Relaxed structures: TaIrZn2

Films of TaIrZn2 with (110) faces were cut to different thicknesses. Each has the bulk's composition, and bare surfaces. The in-plane lattice was held at the bulk's, and all atoms relaxed.

TaIrZn2 (F-43m), relaxed in PBEsol:
{"group": "F-43m", "cell": {"a": 6.158}, "sites": [["Ir", "4c", 0.25, 0.25, 0.25], ["Ta", "4a", 0, 0, 0], ["Zn", "4b", 0, 0, 0.5], ["Zn", "4d", 0.25, 0.25, 0.75]]}

TaIrZn2 (F-43m), relaxed in r2SCAN+SOC:
{"group": "F-43m", "cell": {"a": 6.181}, "sites": [["Ir", "4c", 0.25, 0.25, 0.25], ["Ta", "4a", 0, 0, 0], ["Zn", "4b", 0, 0, 0.5], ["Zn", "4d", 0.25, 0.25, 0.75]]}

The (110) surface of TaIrZn2 (F-43m), 6.5 Å film, relaxed in r2SCAN:
12
Lattice="6.1819 0 0 0 4.3713 0 0 0 17.3563" pbc="T T F"
Zn 1.328 0 5.991
Zn 6.181 2.186 6.289
Ir 4.69 0 6.698
Ta 3.098 2.186 6.666
Ta 0.117 0 8.678
Zn 3.03 0 8.678
Ir 1.588 2.186 8.678
Zn 4.852 2.186 8.678
Ir 4.69 0 10.658
Ta 3.098 2.186 10.691
Zn 6.181 2.186 11.067
Zn 1.328 0 11.365

The (110) surface of TaIrZn2 (F-43m), 6.5 Å film, relaxed in PBEsol:
12
Lattice="6.1578 0 0 0 4.3542 0 0 0 17.3563" pbc="T T F"
Zn 1.355 0 6.032
Zn 6.154 2.177 6.329
Ir 4.635 0 6.72
Ta 3.1 2.177 6.659
Ta 0.128 0 8.678
Zn 3.009 0 8.678
Ir 1.571 2.177 8.678
Zn 4.829 2.177 8.678
Ir 4.635 0 10.636
Ta 3.1 2.177 10.697
Zn 6.154 2.177 11.028
Zn 1.355 0 11.325

The (110) surface of TaIrZn2 (F-43m), 6.5 Å film, relaxed in r2SCAN+SOC:
12
Lattice="6.181 0 0 0 4.3706 0 0 0 17.3563" pbc="T T F"
Zn 1.341 0 6.001
Zn 6.178 2.185 6.308
Ir 4.672 0 6.7
Ta 3.105 2.185 6.66
Ta 0.121 0 8.678
Zn 3.031 0 8.678
Ir 1.58 2.185 8.678
Zn 4.851 2.185 8.678
Ir 4.672 0 10.657
Ta 3.105 2.185 10.697
Zn 6.178 2.185 11.049
Zn 1.341 0 11.356

The (110) surface of TaIrZn2 (F-43m), 8.7 Å film, relaxed in r2SCAN:
16
Lattice="6.1819 0 0 0 4.3713 0 0 0 19.5344" pbc="T T F"
Zn 1.304 0 5.874
Zn 0.001 2.186 6.433
Ir 4.58 0 6.646
Ta 3.009 2.186 6.632
Ta 0.162 0 8.534
Zn 3.1 0 8.692
Zn 4.701 2.186 8.708
Ir 1.689 2.186 8.791
Ir 4.78 0 10.743
Zn 1.61 0 10.827
Zn 0.009 2.186 10.843
Ta 3.253 2.186 11
Ta 6.1 0 12.903
Ir 1.489 2.186 12.888
Zn 3.092 0 13.101
Zn 4.395 2.186 13.661

The (110) surface of TaIrZn2 (F-43m), 8.7 Å film, relaxed in PBEsol:
16
Lattice="6.1578 0 0 0 4.3542 0 0 0 19.5344" pbc="T T F"
Zn 1.319 0 5.917
Zn 6.155 2.177 6.46
Ir 4.558 0 6.656
Ta 3.005 2.177 6.654
Ta 0.159 0 8.535
Zn 3.075 0 8.685
Zn 4.685 2.177 8.72
Ir 1.675 2.177 8.805
Ir 4.754 0 10.73
Zn 1.607 0 10.814
Zn 6.153 2.177 10.85
Ta 3.238 2.177 10.999
Ta 6.084 0 12.88
Ir 1.479 2.177 12.878
Zn 3.076 0 13.074
Zn 4.398 2.177 13.618

The (110) surface of TaIrZn2 (F-43m), 8.7 Å film, relaxed in r2SCAN+SOC:
16
Lattice="6.181 0 0 0 4.3706 0 0 0 19.5344" pbc="T T F"
Zn 1.313 0 5.876
Zn 0.003 2.185 6.435
Ir 4.579 0 6.64
Ta 3.013 2.185 6.634
Ta 0.159 0 8.534
Zn 3.095 0 8.684
Zn 4.7 2.185 8.713
Ir 1.68 2.185 8.793
Ir 4.77 0 10.742
Zn 1.609 0 10.822
Zn 0.005 2.185 10.85
Ta 3.25 2.185 11
Ta 6.104 0 12.901
Ir 1.489 2.185 12.894
Zn 3.094 0 13.099
Zn 4.403 2.185 13.658

The (110) surface of TaIrZn2 (F-43m), 10.9 Å film, relaxed in r2SCAN:
20
Lattice="6.1819 0 0 0 4.3713 0 0 0 21.7126" pbc="T T F"
Zn 1.325 0 5.911
Zn 6.151 2.186 6.367
Ta 3.015 2.186 6.611
Ir 4.561 0 6.656
Ta 0.112 0 8.557
Zn 3.105 0 8.746
Ir 1.615 2.186 8.723
Zn 4.742 2.186 8.667
Zn 1.508 0 10.856
Ir 4.752 0 10.856
Zn 0.034 2.186 10.856
Ta 3.181 2.186 10.856
Zn 3.105 0 12.967
Ir 1.615 2.186 12.99
Zn 4.742 2.186 13.045
Ta 0.112 0 13.156
Ir 4.561 0 15.056
Ta 3.015 2.186 15.102
Zn 6.151 2.186 15.346
Zn 1.325 0 15.802

The (110) surface of TaIrZn2 (F-43m), 10.9 Å film, relaxed in PBEsol:
20
Lattice="6.1578 0 0 0 4.3542 0 0 0 21.7126" pbc="T T F"
Zn 1.361 0 6.01
Zn 6.119 2.177 6.419
Ta 3.045 2.177 6.622
Ir 4.555 0 6.661
Ta 0.096 0 8.583
Zn 3.076 0 8.741
Ir 1.598 2.177 8.703
Zn 4.713 2.177 8.708
Zn 1.493 0 10.856
Ir 4.709 0 10.856
Zn 0.04 2.177 10.856
Ta 3.133 2.177 10.856
Zn 3.076 0 12.971
Ir 1.598 2.177 13.009
Zn 4.713 2.177 13.004
Ta 0.096 0 13.13
Ir 4.555 0 15.051
Ta 3.045 2.177 15.091
Zn 6.119 2.177 15.293
Zn 1.361 0 15.703

The (110) surface of TaIrZn2 (F-43m), 10.9 Å film, relaxed in r2SCAN+SOC:
20
Lattice="6.181 0 0 0 4.3706 0 0 0 21.7126" pbc="T T F"
Zn 1.319 0 5.926
Zn 6.152 2.185 6.377
Ir 4.574 0 6.649
Ta 3.015 2.185 6.609
Ta 0.107 0 8.564
Zn 3.104 0 8.737
Ir 1.62 2.185 8.723
Zn 4.736 2.185 8.673
Zn 1.511 0 10.856
Ir 4.749 0 10.856
Zn 0.033 2.185 10.856
Ta 3.176 2.185 10.856
Zn 3.104 0 12.976
Ir 1.62 2.185 12.99
Zn 4.736 2.185 13.039
Ta 0.107 0 13.149
Ir 4.574 0 15.064
Ta 3.015 2.185 15.104
Zn 6.152 2.185 15.335
Zn 1.319 0 15.787

The (110) surface of TaIrZn2 (F-43m), 13.1 Å film, relaxed in r2SCAN:
24
Lattice="6.1819 0 0 0 4.3713 0 0 0 23.8907" pbc="T T F"
Zn 1.522 0 5.718
Zn 6.179 2.186 6.309
Ir 4.376 0 6.493
Ta 2.958 2.186 6.735
Ta 0.087 0 8.281
Zn 3.086 0 8.706
Ir 1.502 2.186 8.793
Zn 4.908 2.186 8.907
Zn 1.392 0 10.618
Ir 4.815 0 10.659
Ta 3.142 2.186 10.867
Zn 0.035 2.186 11.204
Zn 3.125 0 12.687
Ta 0.051 0 13.024
Ir 1.724 2.186 13.232
Zn 4.483 2.186 13.272
Zn 1.817 0 14.984
Ir 4.593 0 15.098
Zn 6.177 2.186 15.185
Ta 3.178 2.186 15.61
Ta 6.049 0 17.156
Ir 1.285 2.186 17.398
Zn 3.088 0 17.581
Zn 4.613 2.186 18.173

The (110) surface of TaIrZn2 (F-43m), 13.1 Å film, relaxed in PBEsol:
24
Lattice="6.1578 0 0 0 4.3542 0 0 0 23.8907" pbc="T T F"
Zn 1.547 0 5.746
Zn 6.136 2.177 6.328
Ir 4.336 0 6.496
Ta 2.944 2.177 6.78
Ta 0.092 0 8.241
Zn 3.07 0 8.716
Ir 1.482 2.177 8.823
Zn 4.921 2.177 8.946
Zn 1.367 0 10.596
Ir 4.812 0 10.64
Ta 3.131 2.177 10.87
Zn 0.029 2.177 11.255
Zn 3.108 0 12.636
Ta 0.052 0 13.021
Ir 1.733 2.177 13.251
Zn 4.446 2.177 13.295
Zn 1.843 0 14.945
Ir 4.561 0 15.068
Zn 6.148 2.177 15.175
Ta 3.171 2.177 15.65
Ta 6.023 0 17.111
Ir 1.257 2.177 17.395
Zn 3.057 0 17.563
Zn 4.626 2.177 18.145

The (110) surface of TaIrZn2 (F-43m), 13.1 Å film, relaxed in r2SCAN+SOC:
24
Lattice="6.181 0 0 0 4.3706 0 0 0 23.8907" pbc="T T F"
Zn 1.526 0 5.71
Zn 6.161 2.185 6.3
Ir 4.36 0 6.482
Ta 2.935 2.185 6.731
Ta 0.099 0 8.229
Zn 3.093 0 8.699
Ir 1.5 2.185 8.804
Zn 4.934 2.185 8.92
Zn 1.379 0 10.591
Ir 4.823 0 10.647
Ta 3.149 2.185 10.865
Zn 0.036 2.185 11.226
Zn 3.126 0 12.664
Ta 0.059 0 13.026
Ir 1.733 2.185 13.244
Zn 4.47 2.185 13.299
Zn 1.843 0 14.971
Ir 4.59 0 15.087
Zn 0.003 2.185 15.192
Ta 3.19 2.185 15.661
Ta 6.025 0 17.16
Ir 1.269 2.185 17.409
Zn 3.071 0 17.591
Zn 4.616 2.185 18.181
